Ca2Al3Ga5 (P2)

Ca2Al3Ga5 was derived from CaAl4 (I4/mmm) by replacing 62.5% of the Al by Ga in an ordered pattern, then rearranging the Al and Ga atoms into a pattern of space group P2.

Structure relaxed by r2SCAN in our DFT code. Relaxed separately: the machine-learned potential PET-OMAD-S and optPBE-vdW (VASP).

Computing times, on virtual CPUs of a shared Intel Xeon server
Method | k-points | One run
r2SCAN (our DFT code) | 6×5×6 | 3.1 min on 1 CPU
r2SCAN (GPAW) | 6×5×6 | not given
optPBE-vdW (VASP) | 6×5×6 | not given
r2SCAN+SOC (our DFT code) | 6×5×6 | 3.1 min on 4 CPUs
HSE06 (our DFT code) | 6×5×6 | 2.4 min on 6 CPUs
HSE12+SOC (our DFT code) | 6×5×6 | 12 min on 16 CPUs
PET-OMAD-S | n/a | under 1 s on 1 CPU
One run is the wall time to compute the 10-atom cell from scratch, at fixed geometry with those k-points, plus any analysis of its bands, orbitals and charges, which differs between methods.

optPBE-vdW is a nonlocal van der Waals functional whose exchange was fitted to molecular dimers. The density of states is a broadened average over interpolated bands, and can be 20% or more from the value at the Fermi level itself.

The crystal is monoclinic (P2). Its primitive cell in POSCAR format:
Ca2Al3Ga5
1.0
4.3349 4.3383 0.1063
4.3288 -4.3254 0
-2.2338 -2.2356 -5.4591
Al Ga Ca
3 5 2
Direct
0 0.7344 0.5
0.1411 0.4979 0.2368
0.8589 0.4979 0.7632
0.5 0.2222 0.5
0.5 0.7761 0.5
0 0.2723 0.5
0.639 0.0014 0.2276
0.361 0.0014 0.7724
0 0.9975 0
0.5 0.4989 0

Method | Formation energy (eV/atom) | Volume per atom (Å³) | Density of states at E_F (states/eV per atom)
r2SCAN | −0.349 | 20.28 | 0.17
PET-OMAD-S | −0.315 | 19.98 | n/a
optPBE-vdW | −0.331 | 21.04 | 0.22

It has no band gap in r2SCAN. It has none in HSE06 or HSE12+SOC either.

At 0 K, PET-OMAD-S finds it unstable against strain. In r2SCAN another ordering, of space group C222, lies 57 meV/atom lower.